Crystal record: MoMn2P12 (C2/c)

The starting structure is Materials Project mp-18302.

VASP relaxed the atoms and the lattice in PBE, with PBE PAW potentials (P, Mn_pv, Mo_pv), a 520 eV cutoff, Gaussian smearing of 0.1 eV and 5×5×3 k-points along the computed cell's own vectors. The spins are collinear and spin–orbit coupling is left out, so no moment has an orbital part. An atom's moment is the part within a sphere round it, so the atoms' moments needn't add up to the cell's.

Computing times, on virtual CPUs of a shared server
Method | k-points | Work | Runs | Total CPU time
PBE (VASP) | 5×5×3 | 1 cell of 30 atoms, relaxed | 4 | 7.6 h
A total includes any relaxation, mostly from another method's geometry, and further runs for band edges, spin states, other properties or references, whose cells and meshes can differ.

The PBE formation energy is against the pure elements, each relaxed by the same method, and has no fitted corrections. In a test on known compounds, such values lay typically 0.05 eV per atom from measured enthalpies, and over 0.18 in one case of ten. It doesn't show whether the crystal is stable against other compounds.

The crystal is monoclinic, C2/c (No. 15), with a = 15.994 Å, b = 5.734 Å, c = 10.584 Å, β = 115.9°. These and the sites are of the conventional cell, and the computed one has 30 atoms.

Element | Site | Position | Spin moment in PBE (μB)
P | 8f | 0.2272, 0.1757, 0.0755 | 0.00
P | 8f | 0.0609, 0.3608, 0.1661 | 0.00
P | 8f | 0.3479, 0.3231, 0.2602 | 0.00
P | 8f | 0.0335, 0.0437, 0.4260 | 0.00
P | 8f | 0.1161, 0.4482, 0.0028 | 0.00
P | 8f | 0.1778, 0.1747, 0.3353 | 0.00
Mn | 8f | 0.1805, 0.1920, 0.5455 | 0.00
Mo | 4e | 0, 0.6954, 1/4 | 0.00

Property | Method and value
Net spin moment of the 30-atom cell | PBE gives 0.00 μB
Formation energy | PBE gives −0.379 eV/atom
Volume | PBE gives 14.55 Å³ per atom

In PBE the state given has no atom with a moment of 0.1 μB or more, and a gap at the computed k-points. Its spins started with sizes of 4 μB on Mn. The crystal was first relaxed from a start with parallel spins, and two other patterns of signs were then tried at that geometry. Both ended with much the same moments as the first. An order that wasn't tried may lie lower. The relaxation kept the symmetry of the atoms and their starting spins. Any distortions of under 0.02 Å were then averaged out.